Relaxed structures: NaYC2O6

In NaYC2O6, one C atom in 6 was replaced by B or Ga. All runs used one cell of 30 atoms, in which the atoms and the lattice relaxed.

B substituting for C in NaYC2O6 (C2), 1 in 6, spin-polarized, relaxed in PBE (VASP):
30
Lattice="-7.0454 0.0533 -0.3745 2.8764 -0.01 -6.8641 3.5806 -7.7017 0.2022" pbc="T T T"
Na -0.554 -5.024 -7.008
Na -0.386 -0.002 -6.903
Na 3.052 -2.537 -6.821
O -2.037 -1.6 -5.752
O 1.495 -4.184 -5.564
O 5.025 -6.768 -5.36
O -1.574 -3.773 -5.28
O 1.906 -6.38 -5.155
C -1.425 -2.512 -5.077
O 1.91 -1.253 -5.145
C 2.08 -5.128 -4.916
C 5.622 -7.702 -4.7
O -0.666 -2.083 -4.083
O -0.697 -7.241 -4.042
O 2.843 -4.743 -3.9
Y -2.064 -5.346 -3.607
Y -2.146 -0.211 -3.623
Y 1.472 -2.818 -3.398
O -3.409 -2.145 -3.212
O 0.083 -4.684 -2.945
O 3.542 -7.278 -2.814
C -2.674 -2.517 -2.169
B 0.766 -0.05 -1.975
C 0.827 -5.134 -1.94
O -2.499 -3.762 -1.925
O 1.058 -1.342 -1.767
O 0.91 -6.4 -1.725
O -2.246 -6.573 -1.493
O -2.118 -1.563 -1.511
O 1.483 -4.248 -1.283

Ga substituting for C in NaYC2O6 (C2), 1 in 6, spin-polarized, relaxed in PBE (VASP):
30
Lattice="-7.0448 0.2193 -0.5322 2.7155 -0.0668 -6.8483 3.7588 -8.068 0.2883" pbc="T T T"
Na -0.505 -4.996 -7.008
Na -0.283 0.011 -6.867
Na 3.336 -2.935 -6.536
O -1.917 -1.517 -5.764
O 1.435 -4.46 -5.638
O -1.596 -3.732 -5.381
C -5.124 0.147 -5.323
O 5.251 -7.135 -5.183
O 1.887 -6.637 -5.147
C -1.371 -2.491 -5.102
O 1.869 -1.294 -5.144
C 2.049 -5.368 -4.967
O -0.627 -2.16 -4.074
O 2.844 -4.924 -4.004
O -0.861 -7.608 -3.813
Y -2.147 -5.365 -3.677
Y -2.259 -0.13 -3.716
O -3.436 -2.149 -3.468
Y 1.422 -3.093 -3.375
O 0.071 -4.97 -3.001
O 3.49 -7.4 -2.83
Ga -6.061 0.046 -2.546
C -2.769 -2.456 -2.36
O -2.572 -3.684 -2.068
C 0.772 -5.457 -1.973
O 0.778 -6.727 -1.746
O -2.305 -1.455 -1.695
O -2.181 -6.346 -1.582
O 1.097 -1.865 -1.642
O 1.472 -4.616 -1.313
